Monoclinic Ti2VMoC3 from first principles

This crystal was modelled from Ti2WMoC3 (Cm) by replacing W by V.

Structure relaxed by r2SCAN in the program VASP. Relaxed separately: PBEsol (GPAW) and the machine-learned potential MACE-MPA-0.

Computing times, on virtual CPUs of a shared Intel Xeon server
Method | k-points | One run
r2SCAN (VASP) | 14×14×8 | not given
PBEsol (GPAW) | 14×14×8 | 4.6 min on 8 CPUs
MACE-MPA-0 | n/a | under 1 s on 1 CPU
One run is the wall time to compute the 7-atom cell from scratch, at fixed geometry with those k-points, plus any analysis of its bands, orbitals and charges, which differs between methods.

The formation energy's elemental references include diamond-cubic C. The density of states is a broadened average over interpolated bands, and can be 20% or more from the value at the Fermi level itself.

The crystal is monoclinic (Cm). Its primitive cell in extended XYZ format, in Å:
7
Lattice="5.0284 -1.5223 -0.0626 5.0284 1.5223 -0.0626 -1.0802 0 5.0952" pbc="T T T"
C 5.305 0 4.362
C 3.645 0 0.642
C 0.827 0 1.887
Ti 8.953 0 4.962
Ti 7.296 0 1.184
Mo 1.579 0 3.861
V 4.654 0 2.384

Method | Formation energy (eV/atom) | Volume per atom (Å³) | Bulk modulus (GPa) | Density of states at E_F (states/eV per atom)
r2SCAN | −0.759 | 11.11 | n/a | 0.46
PBEsol | −0.685 | 10.88 | n/a | 0.48
MACE-MPA-0 | −0.658 | 11.23 | 216 | n/a

It has no band gap in r2SCAN, and the states at the Fermi level are mainly V d, Ti d and Mo d.

At 0 K, MACE-MPA-0 finds no imaginary vibration in a supercell of 56 atoms.